Computed properties of CsSrFe4As4 (C2/m)

CsSrFe4As4 was modelled from KSrFe4As4 (C2/m; itself made from KFe2As2 by substitution) by replacing K by Cs.

Structure relaxed by PBEsol in the program GPAW. Also run on that structure: rSCAN (VASP). Relaxed separately: the machine-learned potential SevenNet-l3i5.

Computing times, on virtual CPUs of a shared server
Method | k-points | One run
PBEsol (GPAW) | 8×4×8 | 11 min on 8 CPUs
rSCAN (VASP) | 8×4×8 | not given
SevenNet-l3i5 | n/a | under 1 s on 1 CPU
One run is the wall time to compute the 10-atom cell from scratch, at fixed geometry with those k-points, plus any analysis of its bands, orbitals and charges, which differs between methods.

The density of states is a broadened average over interpolated bands, and can be 20% or more from the value at the Fermi level itself. Bulk CsSrFe4As4 was computed with parallel spins. At its relaxed geometry under PBEsol, one antiparallel start ends about 20 meV per magnetic atom higher, and no other order was tried. The k-mesh alone can make changes of about 3% in the density of states, so its trend here is hardly resolved.

The crystal is monoclinic (C2/m). Its primitive cell in POSCAR format:
CsSrFe4As4
1.0
0 3.7923 0
7.5771 0 -0.0354
-1.8636 -1.8961 -6.7403
Cs Fe As Sr
1 4 4 1
Direct
0 0.5 0
0.7536 0.1249 0.5072
0.2464 0.8751 0.4928
0.7476 0.6225 0.4951
0.2524 0.3775 0.5049
0.3474 0.6836 0.6947
0.6498 0.8351 0.2997
0.3502 0.1649 0.7003
0.6526 0.3164 0.3053
0 0 0

At 0 K, SevenNet-l3i5 finds no imaginary vibration in a supercell of 20 atoms.

Property | Method and value
Formation energy (eV/atom) | PBEsol gives −0.386, SevenNet-l3i5 gives −0.390
Spin moment per atom (μB) | PBEsol gives 0.17, rSCAN gives 0.80
Volume per atom (Å³) | PBEsol gives 19.39, SevenNet-l3i5 gives 19.98
Bulk modulus (GPa) | SevenNet-l3i5 gives 64
Density of states at E_F (states/eV per atom) | PBEsol gives 0.80, rSCAN gives 0.59

It has no band gap in PBEsol, and the states at the Fermi level are mainly Fe d. Local-orbital AM05 in the program SIESTA has no result, as it failed a test of convergence.